Crystal record: NbW2MoO8 (Cmmm)

This crystal was derived from NbW2IrO8 (Cmmm; itself made from IrO2 by substitution) by replacing Ir by Mo.

PBE: plane-wave DFT (VASP), gave the structure

Computing times, on virtual CPUs of a shared server
Method | k-points | One run
PBE (VASP) | 7×7×6 | 2.5 min on 6 CPUs
r2SCAN (VASP) | 7×7×6 | 4.3 min on 12 CPUs
One run is the wall time to compute the 12-atom cell from scratch, at fixed geometry with those k-points, plus any analysis of its bands, orbitals and charges, which differs between methods.

The density of states is a broadened average over interpolated bands, and can be 20% or more from the value at the Fermi level itself.

Property | PBE
Formation energy (eV/atom) | −2.051
Volume per atom (Å³) | 11.50
Density of states within 0.4 eV of E_F (states/eV per atom) | 0.40

It has no band gap in PBE, and the states at the Fermi level are mainly Mo d and W d. The machine-learned potential PET-OMat-S has no result, as it relaxes the crystal to another structure.

data_NbW2MoO8
_symmetry_space_group_name_H-M 'Cmmm'
_symmetry_Int_Tables_number 65
_cell_length_a 7.009
_cell_length_b 7.064
_cell_length_c 5.573
_cell_angle_alpha 90
_cell_angle_beta 90
_cell_angle_gamma 90
loop_
_atom_site_label
_atom_site_fract_x
_atom_site_fract_y
_atom_site_fract_z
O1 0.281 0 0.2492
O2 0 0.2051 0
O3 0 0.2186 0.5
Nb1 0 0.5 0.5
W1 0 0 0.2662
Mo1 0 0.5 0